Relaxed structures: PdZn

Films of PdZn with (11-20) faces were cut to different thicknesses. Each has the bulk's composition, and bare surfaces. The in-plane lattice was held at the bulk's, and all atoms relaxed.

PdZn (R-3m), relaxed in LDA (GPAW):
{"group": "R-3m", "cell": {"a": 2.826, "c": 11.85}, "sites": [["Pd", "3a", 0, 0, 0], ["Zn", "3b", 0, 0, 0.5]]}

The (11-20) surface of PdZn (R-3m), 4.2 Å film, relaxed in LDA (GPAW):
6
Lattice="4.2742 -0.0065 0 -1.861 4.5264 0 0 0 15.8297" pbc="T T F"
Zn 2.137 -0.003 6.52
Pd -0.931 2.263 6.563
Pd 0 0 7.915
Zn 1.207 2.26 7.915
Zn 2.137 -0.003 9.31
Pd -0.931 2.263 9.267

The (11-20) surface of PdZn (R-3m), 5.7 Å film, relaxed in LDA (GPAW):
8
Lattice="4.2742 -0.0065 0 -1.861 4.5264 0 0 0 17.2445" pbc="T T F"
Zn 2.137 -0.003 6.52
Pd -0.931 2.263 6.629
Pd 0 0 7.838
Zn 1.207 2.26 7.879
Zn 2.137 -0.003 9.366
Pd -0.931 2.263 9.407
Pd 0 0 10.615
Zn 1.207 2.26 10.724

The (11-20) surface of PdZn (R-3m), 7.1 Å film, relaxed in LDA (GPAW):
10
Lattice="4.2742 -0.0065 0 -1.861 4.5264 0 0 0 18.6594" pbc="T T F"
Zn 2.137 -0.003 6.55
Pd -0.931 2.263 6.598
Pd 0 0 7.896
Zn 1.207 2.26 7.879
Zn 2.137 -0.003 9.33
Pd -0.931 2.263 9.33
Pd 0 0 10.763
Zn 1.207 2.26 10.781
Zn 2.137 -0.003 12.11
Pd -0.931 2.263 12.061

The (11-20) surface of PdZn (R-3m), 8.5 Å film, relaxed in LDA (GPAW):
12
Lattice="4.2742 -0.0065 0 -1.861 4.5264 0 0 0 20.0742" pbc="T T F"
Zn 2.137 -0.003 6.491
Pd -0.931 2.263 6.626
Pd 0 0 7.843
Zn 1.207 2.26 7.899
Zn 2.137 -0.003 9.318
Pd -0.931 2.263 9.387
Pd 0 0 10.688
Zn 1.207 2.26 10.756
Zn 2.137 -0.003 12.176
Pd -0.931 2.263 12.231
Pd 0 0 13.448
Zn 1.207 2.26 13.584
